Relaxed structures: TiSe2

In TiSe2, one Ti atom in 9 was replaced by Mg or Te. All runs used one cell of 27 atoms, in which the atoms and the lattice relaxed.

TiSe2 (P-3m1), relaxed in vdW-DF3-opt1 (Quantum ESPRESSO):
{"group": "P-3m1", "cell": {"a": 3.495, "c": 5.919}, "sites": [["Se", "2d", "1/3", "2/3", 0.741], ["Ti", "1a", 0, 0, 0]]}

Mg substituting for Ti in TiSe2 (P-3m1), 1 in 9, relaxed in r2SCAN+D3(BJ) (our DFT code):
{"group": "R-3m", "cell": {"a": 10.677, "c": 17.897}, "sites": [["Mg", "3a", 0, 0, 0], ["Se", "18h", 0.1001, 0.5501, 0.7526], ["Se", "18h", 0.1105, 0.221, 0.4167], ["Se", "18h", 0.1108, 0.5554, 0.4184], ["Ti", "6c", 0, 0, 0.3331], ["Ti", "18f", 0, 0.3303, 0]]}

Mg substituting for Ti in TiSe2 (P-3m1), 1 in 9, relaxed in rVV10 (our DFT code):
{"group": "R-3m", "cell": {"a": 10.829, "c": 18.05}, "sites": [["Mg", "3a", 0, 0, 0], ["Se", "18h", 0.1, 0.55, 0.7533], ["Se", "18h", 0.1105, 0.2211, 0.4175], ["Se", "18h", 0.1109, 0.5555, 0.4191], ["Ti", "6c", 0, 0, 0.3334], ["Ti", "18f", 0, 0.3303, 0]]}

Mg substituting for Ti in TiSe2 (P-3m1), 1 in 9, relaxed in vdW-DF3-opt1 (Quantum ESPRESSO):
{"group": "R-3m", "cell": {"a": 10.575, "c": 17.622}, "sites": [["Mg", "3a", 0, 0, 0], ["Se", "18h", 0.0996, 0.5498, 0.7545], ["Se", "18h", 0.1104, 0.2208, 0.4186], ["Se", "18h", 0.1107, 0.5554, 0.4203], ["Ti", "6c", 0, 0, 0.3329], ["Ti", "18f", 0, 0.331, 0]]}

Mg substituting for Ti in TiSe2 (P-3m1), 1 in 9, relaxed in HSE06+D3(BJ) (our DFT code):
{"group": "R-3m", "cell": {"a": 10.472, "c": 17.28}, "sites": [["Mg", "3a", 0, 0, 0], ["Se", "18h", 0.1006, 0.5503, 0.7559], ["Se", "18h", 0.1104, 0.2208, 0.4199], ["Se", "18h", 0.1105, 0.5553, 0.4219], ["Ti", "6c", 0, 0, 0.3326], ["Ti", "18f", 0, 0.3307, 0]]}

Te substituting for Ti in TiSe2 (P-3m1), 1 in 9, relaxed in r2SCAN+D3(BJ) (our DFT code):
{"group": "R-3m", "cell": {"a": 10.814, "c": 18.067}, "sites": [["Se", "18h", 0.0951, 0.5476, 0.751], ["Se", "18h", 0.1094, 0.2188, 0.4164], ["Se", "18h", 0.111, 0.5555, 0.417], ["Te", "3a", 0, 0, 0], ["Ti", "6c", 0, 0, 0.3291], ["Ti", "18f", 0, 0.3402, 0]]}

Te substituting for Ti in TiSe2 (P-3m1), 1 in 9, relaxed in rVV10 (our DFT code):
{"group": "R-3m", "cell": {"a": 10.966, "c": 18.127}, "sites": [["Se", "18h", 0.0928, 0.5464, 0.7527], ["Se", "18h", 0.1092, 0.2184, 0.4174], ["Se", "18h", 0.1107, 0.5553, 0.4185], ["Te", "3a", 0, 0, 0], ["Ti", "6c", 0, 0, 0.3281], ["Ti", "18f", 0, 0.3406, 0]]}

Te substituting for Ti in TiSe2 (P-3m1), 1 in 9, relaxed in vdW-DF3-opt1 (Quantum ESPRESSO):
{"group": "R-3m", "cell": {"a": 10.707, "c": 17.719}, "sites": [["Se", "18h", 0.0928, 0.5464, 0.7537], ["Se", "18h", 0.1093, 0.2186, 0.4187], ["Se", "18h", 0.1108, 0.5554, 0.4191], ["Te", "3a", 0, 0, 0], ["Ti", "6c", 0, 0, 0.3294], ["Ti", "18f", 0, 0.3404, 0]]}

Te substituting for Ti in TiSe2 (P-3m1), 1 in 9, relaxed in HSE06+D3(BJ) (our DFT code):
{"group": "R-3m", "cell": {"a": 10.632, "c": 17.364}, "sites": [["Se", "18h", 0.0949, 0.5475, 0.7545], ["Se", "18h", 0.1095, 0.219, 0.42], ["Se", "18h", 0.111, 0.5555, 0.4204], ["Te", "3a", 0, 0, 0], ["Ti", "6c", 0, 0, 0.3298], ["Ti", "18f", 0, 0.3397, 0]]}
